Relaxed structures: Sc3GaAlN5

In Sc3GaAlN5, one N atom in 20 (site 4 of 5) was replaced by C or P. All runs used one cell of 40 atoms, in which the atoms and the lattice relaxed.

Sc3GaAlN5 (R3m), relaxed in r2SCAN (VASP):
{"group": "R3m", "cell": {"a": 3.102, "c": 37.471}, "sites": [["Al", "3a", 0, 0, 0.5992], ["Ga", "3a", 0, 0, 0.801], ["N", "3a", 0, 0, 0.1027], ["N", "3a", 0, 0, 0.2959], ["N", "3a", 0, 0, 0.4993], ["N", "3a", 0, 0, 0.6996], ["N", "3a", 0, 0, 0.9025], ["Sc", "3a", 0, 0, 0.2006], ["Sc", "3a", 0, 0, 0.4015], ["Sc", "3a", 0, 0, 0.9977]]}

Sc3GaAlN5 (R3m), relaxed in PBEsol (VASP):
{"group": "R3m", "cell": {"a": 3.09, "c": 37.231}, "sites": [["Al", "3a", 0, 0, 0.4007], ["Ga", "3a", 0, 0, 0.1991], ["N", "3a", 0, 0, 0.0977], ["N", "3a", 0, 0, 0.3004], ["N", "3a", 0, 0, 0.5005], ["N", "3a", 0, 0, 0.7039], ["N", "3a", 0, 0, 0.8975], ["Sc", "3a", 0, 0, 0.0022], ["Sc", "3a", 0, 0, 0.5985], ["Sc", "3a", 0, 0, 0.7995]]}

C substituting for N (site 4 of 5) in Sc3GaAlN5 (R3m), 1 in 20, relaxed in r2SCAN (VASP):
{"group": "R3m", "cell": {"a": 6.223, "c": 37.491}, "sites": [["Al", "3a", 0, 0, 0.5991], ["Al", "9b", 0.0006, 0.5003, 0.5991], ["C", "3a", 0, 0, 0.104], ["Ga", "3a", 0, 0, 0.8012], ["Ga", "9b", 0.0011, 0.5005, 0.8003], ["N", "3a", 0, 0, 0.2959], ["N", "3a", 0, 0, 0.4988], ["N", "3a", 0, 0, 0.6991], ["N", "3a", 0, 0, 0.903], ["N", "9b", 0, 0.5, 0.2959], ["N", "9b", 0.0033, 0.5017, 0.5005], ["N", "9b", 0.1667, 0.3335, 0.2362], ["N", "9b", 0.167, 0.3341, 0.0326], ["N", "9b", 0.1671, 0.3342, 0.4358], ["Sc", "3a", 0, 0, 0.2005], ["Sc", "3a", 0, 0, 0.4015], ["Sc", "3a", 0, 0, 0.9978], ["Sc", "9b", 0.0005, 0.5002, 0.9975], ["Sc", "9b", 0.0013, 0.5006, 0.4014], ["Sc", "9b", 0.1667, 0.3334, 0.5338]]}

C substituting for N (site 4 of 5) in Sc3GaAlN5 (R3m), 1 in 20, relaxed in PBEsol (VASP):
{"group": "R3m", "cell": {"a": 6.199, "c": 37.234}, "sites": [["Al", "3a", 0, 0, 0.5992], ["Al", "9b", 0.0005, 0.5002, 0.5991], ["C", "3a", 0, 0, 0.1038], ["Ga", "3a", 0, 0, 0.8012], ["Ga", "9b", 0.0011, 0.5006, 0.8002], ["N", "3a", 0, 0, 0.2961], ["N", "3a", 0, 0, 0.4989], ["N", "3a", 0, 0, 0.6992], ["N", "3a", 0, 0, 0.9028], ["N", "9b", 0, 0.5, 0.2962], ["N", "9b", 0.0033, 0.5017, 0.5006], ["N", "9b", 0.1667, 0.3334, 0.236], ["N", "9b", 0.167, 0.334, 0.0326], ["N", "9b", 0.167, 0.334, 0.4355], ["Sc", "3a", 0, 0, 0.2004], ["Sc", "3a", 0, 0, 0.4014], ["Sc", "3a", 0, 0, 0.9979], ["Sc", "9b", 0.0004, 0.5002, 0.9977], ["Sc", "9b", 0.0013, 0.5007, 0.4014], ["Sc", "9b", 0.1667, 0.3333, 0.5337]]}

P substituting for N (site 4 of 5) in Sc3GaAlN5 (R3m), 1 in 20, relaxed in r2SCAN (VASP):
{"group": "R3m", "cell": {"a": 6.277, "c": 37.929}, "sites": [["Al", "3a", 0, 0, 0.599], ["Al", "9b", 0.1674, 0.3347, 0.9323], ["Ga", "3a", 0, 0, 0.8012], ["Ga", "9b", 0.1799, 0.3597, 0.1357], ["N", "3a", 0, 0, 0.2957], ["N", "3a", 0, 0, 0.4995], ["N", "3a", 0, 0, 0.698], ["N", "3a", 0, 0, 0.9038], ["N", "9b", 0.0003, 0.5002, 0.9032], ["N", "9b", 0.0005, 0.5003, 0.2959], ["N", "9b", 0.0101, 0.505, 0.5022], ["N", "9b", 0.167, 0.3339, 0.4353], ["N", "9b", 0.1671, 0.3343, 0.0318], ["P", "3a", 0, 0, 0.1065], ["Sc", "3a", 0, 0, 0.1997], ["Sc", "3a", 0, 0, 0.4012], ["Sc", "3a", 0, 0, 0.9969], ["Sc", "9b", 0.0025, 0.5013, 0.9962], ["Sc", "9b", 0.0125, 0.5062, 0.3983], ["Sc", "9b", 0.1693, 0.3386, 0.5353]]}

P substituting for N (site 4 of 5) in Sc3GaAlN5 (R3m), 1 in 20, relaxed in PBEsol (VASP):
{"group": "R3m", "cell": {"a": 6.251, "c": 37.695}, "sites": [["Al", "3a", 0, 0, 0.4009], ["Al", "9b", 0.0011, 0.5005, 0.401], ["Ga", "3a", 0, 0, 0.1991], ["Ga", "9b", 0.0264, 0.5132, 0.1974], ["N", "3a", 0, 0, 0.0964], ["N", "3a", 0, 0, 0.302], ["N", "3a", 0, 0, 0.5002], ["N", "3a", 0, 0, 0.704], ["N", "9b", 0.0006, 0.5003, 0.3016], ["N", "9b", 0.0006, 0.5003, 0.8983], ["N", "9b", 0.1669, 0.3338, 0.4303], ["N", "9b", 0.167, 0.3339, 0.0372], ["N", "9b", 0.1715, 0.3431, 0.831], ["P", "3a", 0, 0, 0.8936], ["Sc", "3a", 0, 0, 0.003], ["Sc", "3a", 0, 0, 0.5988], ["Sc", "3a", 0, 0, 0.8002], ["Sc", "9b", 0.0053, 0.5027, 0.7981], ["Sc", "9b", 0.168, 0.336, 0.337], ["Sc", "9b", 0.173, 0.3459, 0.9353]]}
